Relaxed structures: AlGe2TaO6

Hydrostatic pressure was applied to AlGe2TaO6. The atoms and the lattice relaxed at each pressure.

AlGe2TaO6 (P4/mmm), at 5 GPa, relaxed in PBEsol (VASP):
{"group": "P4/mmm", "cell": {"a": 3.833, "c": 7.591}, "sites": [["Al", "1d", 0.5, 0.5, 0.5], ["Ge", "2g", 0, 0, 0.2994], ["O", "2e", 0, 0.5, 0.5], ["O", "2f", 0, 0.5, 0], ["O", "2h", 0.5, 0.5, 0.2596], ["Ta", "1c", 0.5, 0.5, 0]]}

AlGe2TaO6 (P4/mmm), at 10 GPa, relaxed in PBEsol (VASP):
{"group": "P4/mmm", "cell": {"a": 3.807, "c": 7.529}, "sites": [["Al", "1d", 0.5, 0.5, 0.5], ["Ge", "2g", 0, 0, 0.2984], ["O", "2e", 0, 0.5, 0.5], ["O", "2f", 0, 0.5, 0], ["O", "2h", 0.5, 0.5, 0.26], ["Ta", "1c", 0.5, 0.5, 0]]}

AlGe2TaO6 (P4/mmm), at 20 GPa, relaxed in PBEsol (VASP):
{"group": "P4/mmm", "cell": {"a": 3.761, "c": 7.424}, "sites": [["Al", "1d", 0.5, 0.5, 0.5], ["Ge", "2g", 0, 0, 0.2968], ["O", "2e", 0, 0.5, 0.5], ["O", "2f", 0, 0.5, 0], ["O", "2h", 0.5, 0.5, 0.2607], ["Ta", "1c", 0.5, 0.5, 0]]}
